Relaxed structures: SrFePbBi

In SrFePbBi, every Pb atom was replaced by Cd or Sn. Each began in the structure of SrFePbBi, and the atoms and the lattice relaxed within its symmetry.

SrFePbBi (I4/mmm), spin-polarized, unstable to distortion according to a learned potential, relaxed in PBEsol (VASP):
{"group": "I4/mmm", "cell": {"a": 4.449, "c": 21.921}, "sites": [["Bi", "4e", 0, 0, 0.3161], ["Fe", "4d", 0, 0.5, 0.25], ["Pb", "4c", 0, 0.5, 0], ["Sr", "4e", 0, 0, 0.1281]]}

SrFeSnBi (I4/mmm), held on the lattice of SrFePbBi, spin-polarized, relaxed in PBEsol (VASP):
{"group": "I4/mmm", "cell": {"a": 4.449, "c": 21.924}, "sites": [["Bi", "4e", 0, 0, 0.3164], ["Fe", "4d", 0, 0.5, 0.25], ["Sn", "4c", 0, 0.5, 0], ["Sr", "4e", 0, 0, 0.1244]]}
